Relaxed structures: Ag

In pure Ag, one Ag atom in 36 was replaced by Na or Nb. All runs used one cell of 36 atoms, in which the atoms and the lattice relaxed.

Na substituting for Ag in Ag (P63/mmc), 1 in 36, relaxed in r2SCAN:
{"group": "P-6m2", "cell": {"a": 8.718, "c": 9.543}, "sites": [["Ag", "1b", 0, 0, 0.5], ["Ag", "1c", "1/3", "2/3", 0], ["Ag", "1d", "1/3", "2/3", 0.5], ["Ag", "1e", "2/3", "1/3", 0], ["Ag", "1f", "2/3", "1/3", 0.5], ["Ag", "6l", 0.0009, 0.3356, 0], ["Ag", "6m", 0.3353, 0.0011, 0.5], ["Ag", "6n", 0.1112, 0.5556, 0.2502], ["Ag", "6n", 0.1122, 0.2245, 0.2532], ["Ag", "6n", 0.4431, 0.2215, 0.2489], ["Na", "1a", 0, 0, 0]]}

Na substituting for Ag in Ag (P63/mmc), 1 in 36, relaxed in PBEsol:
{"group": "P-6m2", "cell": {"a": 8.616, "c": 9.42}, "sites": [["Ag", "1b", 0, 0, 0.5], ["Ag", "1c", "1/3", "2/3", 0], ["Ag", "1d", "1/3", "2/3", 0.5], ["Ag", "1e", "2/3", "1/3", 0], ["Ag", "1f", "2/3", "1/3", 0.5], ["Ag", "6l", 0.0009, 0.3357, 0], ["Ag", "6m", 0.3352, 0.0011, 0.5], ["Ag", "6n", 0.1111, 0.5556, 0.2502], ["Ag", "6n", 0.1123, 0.2247, 0.2532], ["Ag", "6n", 0.4432, 0.2216, 0.2491], ["Na", "1a", 0, 0, 0]]}

Na substituting for Ag in Ag (P63/mmc), 1 in 36, relaxed in r2SCAN+SOC:
{"group": "P-6m2", "cell": {"a": 8.719, "c": 9.53}, "sites": [["Ag", "1b", 0, 0, 0.5], ["Ag", "1c", "1/3", "2/3", 0], ["Ag", "1d", "1/3", "2/3", 0.5], ["Ag", "1e", "2/3", "1/3", 0], ["Ag", "1f", "2/3", "1/3", 0.5], ["Ag", "6l", 0.0009, 0.3357, 0], ["Ag", "6m", 0.3354, 0.0011, 0.5], ["Ag", "6n", 0.1111, 0.5555, 0.2502], ["Ag", "6n", 0.1123, 0.2246, 0.2533], ["Ag", "6n", 0.4429, 0.2215, 0.2489], ["Na", "1a", 0, 0, 0]]}

Na substituting for Ag in Ag (P63/mmc), 1 in 36, relaxed in HSE06:
{"group": "P-6m2", "cell": {"a": 8.797, "c": 9.63}, "sites": [["Ag", "1b", 0, 0, 0.5], ["Ag", "1c", "1/3", "2/3", 0], ["Ag", "1d", "1/3", "2/3", 0.5], ["Ag", "1e", "2/3", "1/3", 0], ["Ag", "1f", "2/3", "1/3", 0.5], ["Ag", "6l", 0.0008, 0.3361, 0], ["Ag", "6m", 0.3354, 0.0012, 0.5], ["Ag", "6n", 0.1112, 0.5556, 0.2503], ["Ag", "6n", 0.1124, 0.2248, 0.2538], ["Ag", "6n", 0.4431, 0.2216, 0.2491], ["Na", "1a", 0, 0, 0]]}

Nb substituting for Ag in Ag (P63/mmc), 1 in 36, relaxed in r2SCAN:
{"group": "P-6m2", "cell": {"a": 8.716, "c": 9.503}, "sites": [["Ag", "1b", 0, 0, 0.5], ["Ag", "1c", "1/3", "2/3", 0], ["Ag", "1d", "1/3", "2/3", 0.5], ["Ag", "1e", "2/3", "1/3", 0], ["Ag", "1f", "2/3", "1/3", 0.5], ["Ag", "6l", 0.0004, 0.3319, 0], ["Ag", "6m", 0.0005, 0.3346, 0.5], ["Ag", "6n", 0.1106, 0.2213, 0.2505], ["Ag", "6n", 0.1121, 0.556, 0.2497], ["Ag", "6n", 0.4452, 0.2226, 0.25], ["Nb", "1a", 0, 0, 0]]}

Nb substituting for Ag in Ag (P63/mmc), 1 in 36, relaxed in PBEsol:
{"group": "P-6m2", "cell": {"a": 8.602, "c": 9.401}, "sites": [["Ag", "1b", 0, 0, 0.5], ["Ag", "1c", "1/3", "2/3", 0], ["Ag", "1d", "1/3", "2/3", 0.5], ["Ag", "1e", "2/3", "1/3", 0], ["Ag", "1f", "2/3", "1/3", 0.5], ["Ag", "6l", 0.0003, 0.3321, 0], ["Ag", "6m", 0.0003, 0.3345, 0.5], ["Ag", "6n", 0.1107, 0.2215, 0.2505], ["Ag", "6n", 0.1119, 0.556, 0.2497], ["Ag", "6n", 0.4451, 0.2225, 0.25], ["Nb", "1a", 0, 0, 0]]}

Nb substituting for Ag in Ag (P63/mmc), 1 in 36, relaxed in r2SCAN+SOC:
{"group": "P-6m2", "cell": {"a": 8.711, "c": 9.501}, "sites": [["Ag", "1b", 0, 0, 0.5], ["Ag", "1c", "1/3", "2/3", 0], ["Ag", "1d", "1/3", "2/3", 0.5], ["Ag", "1e", "2/3", "1/3", 0], ["Ag", "1f", "2/3", "1/3", 0.5], ["Ag", "6l", 0.0002, 0.3319, 0], ["Ag", "6m", 0.0005, 0.3346, 0.5], ["Ag", "6n", 0.1106, 0.2212, 0.2504], ["Ag", "6n", 0.1121, 0.556, 0.2497], ["Ag", "6n", 0.4453, 0.2226, 0.25], ["Nb", "1a", 0, 0, 0]]}

Nb substituting for Ag in Ag (P63/mmc), 1 in 36, relaxed in HSE06:
{"group": "P-6m2", "cell": {"a": 8.784, "c": 9.574}, "sites": [["Ag", "1b", 0, 0, 0.5], ["Ag", "1c", "1/3", "2/3", 0], ["Ag", "1d", "1/3", "2/3", 0.5], ["Ag", "1e", "2/3", "1/3", 0], ["Ag", "1f", "2/3", "1/3", 0.5], ["Ag", "6l", 0.0002, 0.3306, 0], ["Ag", "6m", 0.0006, 0.3347, 0.5], ["Ag", "6n", 0.1103, 0.2206, 0.2498], ["Ag", "6n", 0.1122, 0.5561, 0.2494], ["Ag", "6n", 0.4451, 0.2225, 0.2499], ["Nb", "1a", 0, 0, 0]]}
